Relaxed structures: Mo2CoB2

Films of Mo2CoB2 with (100) faces were cut to different thicknesses. Each has the bulk's composition, and bare surfaces. The in-plane lattice was held at the bulk's, and all atoms relaxed.

Mo2CoB2 (Immm), relaxed in r2SCAN+rVV10:
{"group": "Immm", "cell": {"a": 3.15, "b": 4.529, "c": 7.065}, "sites": [["B", "4g", 0, 0.294, 0], ["Co", "2b", 0, 0.5, 0.5], ["Mo", "4i", 0, 0, 0.2991]]}

The (100) surface of Mo2CoB2 (Immm), 6.3 Å film, relaxed in r2SCAN:
20
Lattice="4.5381 0 0 0 7.0782 0 0 0 17.7177" pbc="T T F"
Co 0 0 6.575
Mo 2.269 1.482 6.609
B 0.93 3.539 6.601
B 3.608 3.539 6.601
Mo 2.269 5.596 6.609
B 1.372 0 8.032
B 3.166 0 8.032
Mo 0 2.084 7.994
Mo 0 4.994 7.994
Co 2.269 3.539 8.171
Co 0 0 9.547
Mo 2.269 1.455 9.724
B 0.897 3.539 9.686
B 3.641 3.539 9.686
Mo 2.269 5.623 9.724
B 1.339 0 11.117
B 3.199 0 11.117
Mo 0 2.057 11.109
Co 2.269 3.539 11.143
Mo 0 5.021 11.109

The (100) surface of Mo2CoB2 (Immm), 6.3 Å film, relaxed in PBEsol:
20
Lattice="4.5187 0 0 0 7.0481 0 0 0 17.7177" pbc="T T F"
Co 0 0 6.567
Mo 2.259 1.476 6.611
B 0.93 3.524 6.607
B 3.589 3.524 6.607
Mo 2.259 5.572 6.611
B 1.361 0 8.033
B 3.157 0 8.033
Mo 0 2.074 8.008
Mo 0 4.974 8.008
Co 2.259 3.524 8.168
Co 0 0 9.549
Mo 2.259 1.45 9.71
B 0.898 3.524 9.685
B 3.621 3.524 9.685
Mo 2.259 5.598 9.71
B 1.329 0 11.11
B 3.19 0 11.11
Mo 0 2.048 11.107
Mo 0 5 11.107
Co 2.259 3.524 11.151

The (100) surface of Mo2CoB2 (Immm), 6.3 Å film, relaxed in r2SCAN+rVV10:
20
Lattice="4.5292 0 0 0 7.0652 0 0 0 17.7177" pbc="T T F"
Co 0 0 6.571
Mo 2.265 1.478 6.608
B 0.928 3.533 6.598
B 3.601 3.533 6.598
Mo 2.265 5.587 6.608
B 1.367 0 8.034
B 3.162 0 8.034
Mo 0 2.079 7.998
Mo 0 4.986 7.998
Co 2.265 3.533 8.169
Co 0 0 9.549
Mo 2.265 1.454 9.72
B 0.897 3.533 9.683
B 3.632 3.533 9.683
Mo 2.265 5.611 9.72
B 1.336 0 11.119
B 3.193 0 11.119
Mo 0 2.055 11.11
Co 2.265 3.533 11.147
Mo 0 5.01 11.11

The (100) surface of Mo2CoB2 (Immm), 7.9 Å film, relaxed in r2SCAN:
25
Lattice="4.5381 0 0 0 7.0782 0 0 0 19.2903" pbc="T T F"
Co 0 0 6.532
Mo 2.269 1.433 6.621
B 1.375 3.539 6.585
B 3.164 3.539 6.585
Mo 2.269 5.645 6.621
Mo 0 2.135 7.917
Mo 0 4.943 7.917
B 1.314 0 8.059
B 3.224 0 8.059
Co 2.269 3.539 8.356
Co 0 0 9.645
Mo 2.269 1.395 9.645
B 0.822 3.539 9.645
B 3.716 3.539 9.645
Mo 2.269 5.684 9.645
Co 2.269 3.539 10.935
B 1.314 0 11.231
B 3.224 0 11.231
Mo 0 2.135 11.374
Mo 0 4.943 11.374
Mo 2.269 1.433 12.669
B 1.375 3.539 12.706
B 3.164 3.539 12.706
Mo 2.269 5.645 12.669
Co 0 0 12.758

The (100) surface of Mo2CoB2 (Immm), 7.9 Å film, relaxed in PBEsol:
25
Lattice="4.5187 0 0 0 7.0481 0 0 0 19.2903" pbc="T T F"
Co 0 0 6.536
Mo 2.259 1.426 6.63
B 1.359 3.524 6.587
B 3.16 3.524 6.587
Mo 2.259 5.622 6.63
Mo 0 2.125 7.931
Mo 0 4.923 7.931
B 1.304 0 8.065
B 3.214 0 8.065
Co 2.259 3.524 8.346
Co 0 0 9.645
Mo 2.259 1.393 9.645
B 0.823 3.524 9.645
B 3.696 3.524 9.645
Mo 2.259 5.655 9.645
Co 2.259 3.524 10.944
B 1.304 0 11.225
B 3.214 0 11.225
Mo 0 2.125 11.359
Mo 0 4.923 11.359
Mo 2.259 1.426 12.66
B 1.359 3.524 12.704
B 3.16 3.524 12.704
Mo 2.259 5.622 12.66
Co 0 0 12.754

The (100) surface of Mo2CoB2 (Immm), 7.9 Å film, relaxed in r2SCAN+rVV10:
25
Lattice="4.5292 0 0 0 7.0652 0 0 0 19.2903" pbc="T T F"
Co 0 0 6.53
Mo 2.265 1.429 6.622
B 1.369 3.533 6.581
B 3.16 3.533 6.581
Mo 2.265 5.636 6.622
Mo 0 2.13 7.922
Mo 0 4.935 7.922
B 1.309 0 8.062
B 3.22 0 8.062
Co 2.265 3.533 8.351
Co 0 0 9.645
Mo 2.265 1.394 9.645
B 0.822 3.533 9.645
B 3.707 3.533 9.645
Mo 2.265 5.671 9.645
Co 2.265 3.533 10.939
B 1.309 0 11.228
B 3.22 0 11.228
Mo 0 2.13 11.368
Mo 0 4.935 11.368
Mo 2.265 1.429 12.669
B 1.369 3.533 12.709
B 3.16 3.533 12.709
Mo 2.265 5.636 12.669
Co 0 0 12.761

The (100) surface of Mo2CoB2 (Immm), 9.4 Å film, relaxed in r2SCAN:
30
Lattice="4.5381 0 0 0 7.0782 0 0 0 20.8629" pbc="T T F"
Co 0 0 6.568
Mo 2.269 1.471 6.605
B 0.955 3.539 6.601
B 3.583 3.539 6.601
Mo 2.269 5.608 6.605
B 1.356 0 8.042
B 3.182 0 8.042
Mo 0 2.079 7.984
Mo 0 4.999 7.984
Co 2.269 3.539 8.183
Co 0 0 9.632
Mo 2.269 1.428 9.665
B 0.908 3.539 9.653
B 3.63 3.539 9.653
Mo 2.269 5.65 9.665
B 1.361 0 11.21
B 3.177 0 11.21
Mo 0 2.111 11.198
Co 2.269 3.539 11.231
Mo 0 4.968 11.198
Co 0 0 12.68
B 0.913 3.539 12.821
B 3.625 3.539 12.821
Mo 2.269 1.46 12.879
Mo 2.269 5.618 12.879
B 1.314 0 14.262
B 3.225 0 14.262
Mo 0 2.068 14.258
Co 2.269 3.539 14.295
Mo 0 5.01 14.258

The (100) surface of Mo2CoB2 (Immm), 9.4 Å film, relaxed in PBEsol:
30
Lattice="4.5187 0 0 0 7.0481 0 0 0 20.8629" pbc="T T F"
Co 0 0 6.569
Mo 2.259 1.464 6.615
B 0.95 3.524 6.61
B 3.569 3.524 6.61
Mo 2.259 5.584 6.615
B 1.345 0 8.048
B 3.174 0 8.048
Mo 0 2.07 8.004
Mo 0 4.978 8.004
Co 2.259 3.524 8.179
Co 0 0 9.636
Mo 2.259 1.423 9.663
B 0.907 3.524 9.657
B 3.612 3.524 9.657
Mo 2.259 5.625 9.663
B 1.352 0 11.206
B 3.166 0 11.206
Mo 0 2.101 11.2
Co 2.259 3.524 11.227
Mo 0 4.947 11.2
Co 0 0 12.684
B 0.914 3.524 12.815
B 3.604 3.524 12.815
Mo 2.259 1.454 12.858
Mo 2.259 5.594 12.858
Mo 0 2.06 14.248
Mo 0 4.988 14.248
B 1.31 0 14.253
B 3.209 0 14.253
Co 2.259 3.524 14.294

The (100) surface of Mo2CoB2 (Immm), 9.4 Å film, relaxed in r2SCAN+rVV10:
30
Lattice="4.5292 0 0 0 7.0652 0 0 0 20.8629" pbc="T T F"
Co 0 0 6.565
Mo 2.265 1.468 6.606
B 0.95 3.533 6.6
B 3.579 3.533 6.6
Mo 2.265 5.597 6.606
B 1.351 0 8.045
B 3.178 0 8.045
Mo 0 2.075 7.992
Mo 0 4.99 7.992
Co 2.265 3.533 8.181
Co 0 0 9.632
Mo 2.265 1.427 9.665
B 0.908 3.533 9.654
B 3.621 3.533 9.654
Mo 2.265 5.638 9.665
B 1.356 0 11.209
B 3.173 0 11.209
Mo 0 2.106 11.197
Co 2.265 3.533 11.231
Mo 0 4.96 11.197
Co 0 0 12.682
B 0.914 3.533 12.818
B 3.616 3.533 12.818
Mo 2.265 1.458 12.871
Mo 2.265 5.607 12.871
B 1.314 0 14.263
B 3.215 0 14.263
Mo 0 2.065 14.257
Co 2.265 3.533 14.298
Mo 0 5 14.257

The (100) surface of Mo2CoB2 (Immm), 11.0 Å film, relaxed in r2SCAN:
35
Lattice="4.5381 0 0 0 7.0782 0 0 0 22.4355" pbc="T T F"
Co 0 0 6.55
Mo 2.269 1.49 6.597
B 0.929 3.539 6.6
B 3.609 3.539 6.6
Mo 2.269 5.588 6.597
B 1.356 0 8.027
B 3.182 0 8.027
Mo 0 2.081 8.011
Mo 0 4.997 8.011
Co 2.269 3.539 8.161
Co 0 0 9.625
Mo 2.269 1.418 9.65
Mo 2.269 5.661 9.65
B 0.915 3.539 9.652
B 3.623 3.539 9.652
B 1.321 0 11.218
B 3.217 0 11.218
Mo 0 2.106 11.218
Co 2.269 3.539 11.218
Mo 0 4.972 11.218
Co 0 0 12.81
Mo 2.269 1.418 12.785
B 0.915 3.539 12.784
B 3.623 3.539 12.784
Mo 2.269 5.661 12.785
Co 2.269 3.539 14.274
B 1.356 0 14.409
B 3.182 0 14.409
Mo 0 2.081 14.424
Mo 0 4.997 14.424
Mo 2.269 1.49 15.839
B 0.929 3.539 15.836
B 3.609 3.539 15.836
Mo 2.269 5.588 15.839
Co 0 0 15.886

The (100) surface of Mo2CoB2 (Immm), 11.0 Å film, relaxed in PBEsol:
35
Lattice="4.5187 0 0 0 7.0481 0 0 0 22.4355" pbc="T T F"
Co 0 0 6.553
Mo 2.259 1.481 6.609
B 0.926 3.524 6.61
B 3.593 3.524 6.61
Mo 2.259 5.567 6.609
B 1.345 0 8.037
B 3.174 0 8.037
Mo 0 2.073 8.032
Mo 0 4.975 8.032
Co 2.259 3.524 8.161
Co 0 0 9.632
Mo 2.259 1.413 9.653
B 0.914 3.524 9.656
B 3.605 3.524 9.656
Mo 2.259 5.635 9.653
B 1.315 0 11.218
B 3.203 0 11.218
Mo 0 2.098 11.218
Co 2.259 3.524 11.218
Mo 0 4.95 11.218
Co 0 0 12.803
Mo 2.259 1.413 12.782
B 0.914 3.524 12.779
B 3.605 3.524 12.779
Mo 2.259 5.635 12.782
Co 2.259 3.524 14.275
B 1.345 0 14.398
B 3.174 0 14.398
Mo 0 2.073 14.404
Mo 0 4.975 14.404
Mo 2.259 1.481 15.826
B 0.926 3.524 15.825
B 3.593 3.524 15.825
Mo 2.259 5.567 15.826
Co 0 0 15.882

The (100) surface of Mo2CoB2 (Immm), 11.0 Å film, relaxed in r2SCAN+rVV10:
35
Lattice="4.5292 0 0 0 7.0652 0 0 0 22.4355" pbc="T T F"
Co 0 0 6.549
Mo 2.265 1.485 6.598
B 0.926 3.533 6.599
B 3.603 3.533 6.599
Mo 2.265 5.58 6.598
B 1.351 0 8.031
B 3.178 0 8.031
Mo 0 2.077 8.019
Mo 0 4.988 8.019
Co 2.265 3.533 8.16
Co 0 0 9.628
Mo 2.265 1.417 9.652
B 0.915 3.533 9.653
B 3.614 3.533 9.653
Mo 2.265 5.649 9.652
B 1.317 0 11.218
B 3.212 0 11.218
Mo 0 2.102 11.218
Co 2.265 3.533 11.218
Mo 0 4.963 11.218
Co 0 0 12.808
Mo 2.265 1.417 12.784
B 0.915 3.533 12.783
B 3.614 3.533 12.783
Mo 2.265 5.649 12.784
Co 2.265 3.533 14.275
B 1.351 0 14.404
B 3.178 0 14.404
Mo 0 2.077 14.417
Mo 0 4.988 14.417
Mo 2.265 1.485 15.837
B 0.926 3.533 15.836
B 3.603 3.533 15.836
Mo 2.265 5.58 15.837
Co 0 0 15.886
